Computed properties of Hf2CS (R3m)

The starting structure is a calculated one from the Alexandria database (agm005113689).

Our DFT code relaxed the cell in r2SCAN, with our DFT code's soft PAW datasets, plane waves to 500 eV, Gaussian smearing of 0.1 eV. A copy was also relaxed with PBEsol (our DFT code).

Computing times, on virtual CPUs of a shared AMD EPYC server
Method | k-points | One run
r2SCAN (our DFT code) | 13×13×13 | 88 s on 1 CPU
PBEsol (our DFT code) | 13×13×13 | 53 s on 1 CPU
OFR2 (VASP) | 13×13×13 | not given
SCAN (VASP) | 13×13×13 | not given
HSE06 (our DFT code) | 11×11×11 | 56 s on 8 CPUs
RPA@r2SCAN (VASP) | n/a | not given
One run is the wall time to compute the 4-atom cell from scratch, at fixed geometry with those k-points, plus any analysis of its bands, orbitals and charges, which differs between methods. The RPA's time for a cell covers about twenty starts of its program, on the primitive cell and several k-meshes, which count as one run.

The formation energy's elemental references include diamond-cubic C and the S8 molecule. The plasma energy is the unscreened one, from the bands' slopes on the Fermi surface, which was sampled on a fine grid of its own, and not on the k-mesh. It is not the plasmon's energy, which is shifted by transitions between bands. Among metals that have been measured, Drude fits to optical data mostly come within 10% of such values for simple and noble metals. They are up to about 40% lower for transition metals and their compounds, and lower still for strongly correlated ones. The mean over directions is a root mean square. Spin-orbit coupling can matter with Hf: in tests on metals with 5d elements, it lowered the plasma energy by 5% typically and 17% at most. The product ρλ of resistivity and mean free path follows from the Fermi surface alone, which was sampled on a fine grid of its own, and not on the k-mesh. It assumes one mean free path λ for all electrons, and gives neither ρ nor λ by itself. The smaller it is, the less resistivity a thin film's or wire's surfaces add. As a guide to real films it is rough: among metals that have been measured, fits to resistivity against thickness match it for some, and are larger for most, at times tenfold. The mean over directions is a harmonic one, and can be far from the value in any one direction: here the values in the basal plane and along c differ by a factor of up to 1.8. Spin-orbit coupling can matter with Hf: in tests on W and Pt, it raised ρλ by 10 to 25%.

Formation energy (eV/atom): r2SCAN gives −1.508, PBEsol gives −1.426
Volume per atom (Å³): r2SCAN gives 14.84, PBEsol gives 14.46
Drude plasma energy (mean over directions), in eV: r2SCAN gives 1.59, PBEsol gives 1.67
Resistivity times mean free path, ρλ (mean over directions), in 10⁻¹⁶ Ω m²: r2SCAN gives 88.5, PBEsol gives 80.7

It has no band gap in r2SCAN, and the states at the Fermi level are mainly Hf d. It has none in HSE06 either.

A sample of this composition has been made, with a cell that fits P63/mmc (Rackl, 2020).

At 0 K, r2SCAN finds no imaginary vibration in a supercell of 500 atoms. The RPA's numerical error is about 5 meV per atom in a crystal with a clear gap and 15 in one without, or at times three times that, so it doesn't resolve smaller differences. In RPA@r2SCAN (VASP), at the r2SCAN geometry, this crystal's formation energy from the elements is −1.473 eV/atom.

The crystal is trigonal (R3m). Its primitive cell in extended XYZ format, in Å:
4
Lattice="-3.3598 0 0 1.6799 -2.9097 0 1.6799 0.9699 6.0737" pbc="T T T"
C -1.68 -0.97 1.304
S 0 0 4.261
Hf 0 -1.94 6.071
Hf 0 -1.94 2.44